Hexagonal ZrMn6Si6 from first principles

The starting structure is that of ZrMn6Sn6 (P6/mmm), with Sn replaced by Si.

Method
VASP relaxed the atoms and the lattice in PBE, with PBE PAW potentials (Si, Mn_pv, Zr_sv), a 520 eV cutoff, Gaussian smearing of 0.1 eV and 6×6×4 k-points along the computed cell's own vectors. The spins are collinear and spin–orbit coupling is left out, so no moment has an orbital part. An atom's moment is the part within a sphere round it, so the atoms' moments needn't add up to the cell's. In a test, such moments on V to Ni lay typically 0.2 to 0.4 μB from measured ordered moments. In a test, a search of spin orders like the one below ended with antiparallel spins for three in four known antiferromagnets, and with parallel ones for seven in eight ferromagnets.

Computing times, on virtual CPUs of a shared server
Method | k-points | Work | Runs | Total CPU time
PBE (VASP) | 6×6×4 | 1 cell of 13 atoms, relaxed | 5 | 2.1 h
A total includes any relaxation, mostly from another method's geometry, and further runs for band edges, spin states, other properties or references, whose cells and meshes can differ.

The PBE formation energy is against the pure elements, each relaxed by the same method, and has no fitted corrections. In a test on known compounds, such values lay typically 0.05 eV per atom from measured enthalpies, and over 0.18 in one case of ten. It doesn't show whether the crystal is stable against other compounds.

Structure
The crystal is hexagonal (P6/mmm). Its 13-atom cell in fractional coordinates:
a, b, c = 4.976, 4.976, 7.849 Å; α, β, γ = 90°, 90°, 120°
Si 0.3333 0.6667 0
Si 0.3333 0.6667 0.5
Si 0 0 0.3466
Si 0 0 0.6534
Si 0.6667 0.3333 0
Si 0.6667 0.3333 0.5
Mn 0 0.5 0.2497
Mn 0 0.5 0.7503
Mn 0.5 0.5 0.2497
Mn 0.5 0.5 0.7503
Mn 0.5 0 0.2497
Mn 0.5 0 0.7503
Zr 0 0 0

Spin moments in μB, in the same order of atoms:
PBE: −0.06 −0.07 −0.07 −0.07 −0.06 −0.07 1.83 1.83 1.83 1.83 1.83 1.83 −0.11

Results
Property | Method and value
Net spin moment of the 13-atom cell | PBE gives 10.45 μB
Formation energy | PBE gives −0.488 eV/atom
Volume | PBE gives 12.95 Å³ per atom

In PBE the state given has parallel spins, and no gap or one of under 0.1 eV. Its spins started with sizes of 4 μB on Mn. The crystal was first relaxed from a start with parallel spins, and two other patterns of signs were then tried at that geometry. The first state is the one given. The nearest other had antiparallel spins that cancel, and lay 4 meV per atom of Mn above it. So small a difference leaves the true order open. The relaxation kept the symmetry of the atoms and their starting spins. Any distortions of under 0.02 Å were then averaged out.